Crystal record: Ba2HfZrN4 (P4mm)

The starting structure is that of BaZrN2 (P4/nmm), with half of the Zr replaced by Hf in one ordered arrangement.

How was it computed?
The geometry is from PBEsol (VASP, 520 eV cutoff) under symmetry constraints. Values from the machine-learned potential MACE-MPA-0 follow a separate relaxation.

Computing times, on virtual CPUs of a shared server
Method | k-points | One run
PBEsol (VASP) | 6×6×3 | 2 min on 1 CPU
MACE-MPA-0 | n/a | under 1 s on 1 CPU
One run is the wall time to compute the 8-atom cell from scratch, at fixed geometry with those k-points, plus any analysis of its bands, orbitals and charges, which differs between methods.

Where are the atoms?
The crystal is tetragonal (P4mm). Its primitive cell in POSCAR format:
Ba2HfZrN4
1.0
4.1266 0 0
0 4.1266 0
0 0 8.3577
N Zr Ba Hf
4 1 2 1
Direct
0 0 0.8228
0.5 0.5 0.1766
0 0.5 0.5048
0.5 0 0.5048
0.5 0.5 0.4143
0 0 0.1481
0.5 0.5 0.8425
0 0 0.5861

Ba has 5 N at 2.72 to 2.93 Å; Hf has 5 N at 1.98 to 2.17 Å; Zr has 5 N at 1.99 to 2.20 Å.

What does the calculation predict?
Property | PBEsol | MACE-MPA-0
Band gap (eV) | 0.99 | n/a
Formation energy (eV/atom) | −1.446 | −1.356
Volume per atom (Å³) | 17.79 | 18.56
Bulk modulus (GPa) | n/a | 107
Harmonic-mean hole mass (m_e) | 0.45 | n/a

In PBEsol the valence edge is mainly N p; the conduction edge is mainly Zr d and Hf d.

What is known of its stability?
At 0 K, MACE-MPA-0 finds no imaginary vibration in a supercell of 32 atoms.